Computed properties of Cs2TiF2Cl4 (C2/m)

Cs2TiF2Cl4 was built from Cs2SnF2Br4 (C2/m) by replacing Sn by Ti, then replacing Br by Cl.

How was it computed?
r2SCAN: meta-GGA DFT (VASP), gave the structure
HSE06: hybrid DFT (Quantum ESPRESSO), at the r2SCAN geometry
PBEsol: plane-wave DFT (VASP), relaxed for itself

Computing times, on virtual CPUs of a shared Intel Xeon server
Method | k-points | One run
r2SCAN (VASP) | 4×4×4 | not given
PBEsol (VASP) | 4×4×4 | not given
r2SCAN (Quantum ESPRESSO) | 4×4×4 | 8.2 min on 8 CPUs
HSE06 (Quantum ESPRESSO) | 2×2×2 | 4.7 min on 8 CPUs
HSEsol (VASP) | 2×2×2 | not given
HSE06+BSE (VASP) | 4×4×5 | not given
One run is the wall time to compute the 9-atom cell from scratch, at fixed geometry with those k-points, plus any analysis of its bands, orbitals and charges, which differs between methods. The time of a method with +BSE in its name includes its semilocal bands and screening, but not the run whose gap it borrows.

Optical values are for the mean permittivity over polarisations, from direct transitions, broadened by 0.1 eV or more, and lack excitons, local fields and phonons. They have a k-mesh of their own (6×6×6), which can leave them a few per cent off. For HSE06 they come from the transitions of r2SCAN, all moved by the difference between the direct gaps, which can jump by a few tenths of an eV where that gap changes its k-point or its bands. The onset of absorption is not the band gap. In tests on known crystals, it was typically 23% too low in PBEsol and 8% too low in r2SCAN, but 9% too high with the hybrid HSE06. In tests on transparent crystals, the index at 589 nm was typically 11% too high in PBEsol and 6% too high in r2SCAN, and 3 or 4% off with the hybrid HSE06.

Where are the atoms?
The crystal is monoclinic (C2/m). Its primitive cell in extended XYZ format, in Å:
9
Lattice="6.2006 -3.5576 -0.0752 6.2006 3.5576 -0.0752 -4.1221 0 5.9192" pbc="T T T"
F 1.343 0 1.268
F 6.936 0 4.501
Cl 3.21 -1.882 4.6
Cl 5.069 1.882 1.169
Cl 5.069 -1.882 1.169
Cl 3.21 1.882 4.6
Ti 0 0 0
Cs 0.13 0 4.199
Cs 8.149 0 1.57

What does the calculation predict?
Property | Method and value
Band gap (eV) | r2SCAN gives 2.54, HSE06 gives 3.57, PBEsol gives 2.19
Formation energy (eV/atom) | r2SCAN gives −2.605, PBEsol gives −2.374
Volume per atom (Å³) | r2SCAN gives 28.77, PBEsol gives 27.86
Onset of strong absorption (10 per μm), in eV | r2SCAN gives 2.97, HSE06 gives 3.95, PBEsol gives 2.62
Reflectance at 589 nm (%) | r2SCAN gives 9.1, HSE06 gives 7.3, PBEsol gives 11.7

In r2SCAN the gap is nearly direct; the valence edge is mainly Cl p; the conduction edge is mainly Ti d. Local-orbital LDA in the program SIESTA disagrees on the volume per atom, giving 25.03 Å³. Excitons were added by the Bethe-Salpeter equation (HSE06+BSE, in VASP), on r2SCAN bands moved rigidly to the gap of HSE06. In tests, such excitons' binding energies lay 10 to 90% above those of published calculations. The ions are held still. In a polar crystal their screening weakens the real binding, at times severalfold if it is well under 1 eV. HSE06's gap is often 1 to 3 eV too narrow in a wide-gap crystal, and about 1 eV in a thin film, which puts the excitons too low by as much, and an index up to 15% too high. In HSE06+BSE, the lowest direct exciton's binding energy is 2.07 eV and the lowest bright exciton's energy is 1.68 eV. The binding energy counts from the smallest direct gap, and that exciton is dark or weak.

What is known of its stability?
At 0 K, the machine-learned potential PET-MAD-S 1.6 finds a vibration that is very soft or unstable.